CaPtOTe (P4/nmm)

CaPtOTe was derived from CaNiOTe (P4/nmm) by replacing Ni by Pt.

Structure relaxed by r2SCAN in the program VASP. Relaxed separately: PBEsol (VASP) and the machine-learned potential PET-OMat-S.

Computing times, on virtual CPUs of a shared Intel Xeon server
Method | k-points | One run
r2SCAN (VASP) | 10×10×3 | not given
r2SCAN (GPAW) | 10×10×3 | 6.5 min on 8 CPUs
PBEsol (VASP) | 10×10×3 | not given
LAK (VASP) | 10×10×3 | not given
MS-PBEl (VASP) | 10×10×3 | not given
PET-OMat-S | n/a | under 1 s on 1 CPU
One run is the wall time to compute the 8-atom cell from scratch, at fixed geometry with those k-points, plus any analysis of its bands, orbitals and charges, which differs between methods.

A machine-learned potential finds that this structure, once disturbed, distorts and gains at least 130 meV per atom. The density of states is a broadened average over interpolated bands, and can be 20% or more from the value at the Fermi level itself.

Formation energy (eV/atom): r2SCAN gives −1.312, PBEsol gives −1.226
Volume per atom (Å³): r2SCAN gives 22.81, PBEsol gives 22.30, PET-OMat-S gives 23.84
Density of states at E_F (states/eV per atom): r2SCAN gives 0.66, PBEsol gives 0.66

It has no band gap in r2SCAN, and the states at the Fermi level are mainly O p and Pt d. The hybrid HSE06 in the program VASP has no result, as it failed a test of convergence.

At 0 K, PET-OMat-S finds almost no stiffness against one strain.

The crystal is tetragonal (P4/nmm). Its primitive cell in POSCAR format:
CaPtOTe
1.0
3.9628 0 0
0 3.9628 0
0 0 11.6186
O Ca Pt Te
2 2 2 2
Direct
0 0 0
0.5 0.5 0
0.5 0 0.0816
0 0.5 0.9184
0.5 0 0.6058
0 0.5 0.3942
0.5 0 0.3781
0 0.5 0.6219